Orthorhombic Co2PtNi5 from first principles

This crystal was derived from Fe2PtNi5 (Cmmm; itself made from Ni3Fe by substitution) by replacing Fe by Co.

VASP relaxed the cell in PBEsol, with PBE PAW potentials (Co, Ni, Pt), a 500 eV cutoff, Gaussian smearing of 0.1 eV. A copy was also relaxed with the machine-learned potential MACE-MPA-0.

Computing times, on virtual CPUs of a shared server
Method | k-points | One run
PBEsol (VASP) | 8×8×11 | 2.6 min on 8 CPUs
MACE-MPA-0 | n/a | under 1 s on 1 CPU
One run is the wall time to compute the 8-atom cell from scratch, at fixed geometry with those k-points, plus any analysis of its bands, orbitals and charges, which differs between methods.

The density of states is a broadened average over interpolated bands, and can be 20% or more from the value at the Fermi level itself. Bulk Co2PtNi5 was computed with parallel spins. At its relaxed geometry under PBEsol, one antiparallel start ends about 50 meV per magnetic atom higher, and no other order was tried.

Property | Method and value
Formation energy (eV/atom) | PBEsol gives −0.012, MACE-MPA-0 gives −0.013
Spin moment per atom (μB) | PBEsol gives 0.88
Volume per atom (Å³) | PBEsol gives 11.06, MACE-MPA-0 gives 11.65
Bulk modulus (GPa) | MACE-MPA-0 gives 220
Density of states at E_F (states/eV per atom) | PBEsol gives 1.45

It has no band gap in PBEsol, and the states at the Fermi level are mainly Ni d and Co d.

At 0 K, MACE-MPA-0 finds no imaginary vibration in a supercell of 64 atoms.

Orthorhombic, Cmmm (No. 65), with a = 7.073 Å, b = 7.101 Å, c = 3.523 Å
Co 4g (0.241, 0, 0)
Ni 4i (0, 0.243, 0), 4f (1/4, 1/4, 1/2), 2d (0, 0, 1/2)
Pt 2c (0, 1/2, 1/2)